Relaxed structures: InAlN2

A uniaxial stress strained InAlN2 along [0001]. Positive strain is tensile. Indices refer to the conventional cell of the ordered crystal (P3m1). The atoms and the rest of the lattice relaxed, so that the only stress is the imposed one.

InAlN2 (P3m1), -1.5% uniaxial strain along [0001], relaxed in PBEsol (VASP):
{"group": "P3m1", "cell": {"a": 3.321, "c": 5.367}, "sites": [["Al", "1a", 0, 0, 0.0026], ["In", "1b", "1/3", "2/3", 0.5029], ["N", "1a", 0, 0, 0.3485], ["N", "1b", "1/3", "2/3", 0.9059]]}

InAlN2 (P3m1), -3% uniaxial strain along [0001], relaxed in PBEsol (VASP):
{"group": "P3m1", "cell": {"a": 3.335, "c": 5.285}, "sites": [["Al", "1a", 0, 0, 0.001], ["In", "1b", "1/3", "2/3", 0.5006], ["N", "1a", 0, 0, 0.3507], ["N", "1b", "1/3", "2/3", 0.9077]]}

InAlN2 (P3m1), -4.5% uniaxial strain along [0001], relaxed in PBEsol (VASP):
{"group": "P3m1", "cell": {"a": 3.352, "c": 5.204}, "sites": [["Al", "1a", 0, 0, 0.9991], ["In", "1b", "1/3", "2/3", 0.4979], ["N", "1a", 0, 0, 0.3532], ["N", "1b", "1/3", "2/3", 0.9098]]}

InAlN2 (P3m1), -4.5% uniaxial strain along [0001], other dimensions held, relaxed in PBEsol (VASP):
{"group": "P3m1", "cell": {"a": 3.307, "c": 5.204}, "sites": [["Al", "1a", 0, 0, 0.9993], ["In", "1b", "1/3", "2/3", 0.5003], ["N", "1a", 0, 0, 0.3512], ["N", "1b", "1/3", "2/3", 0.9092]]}
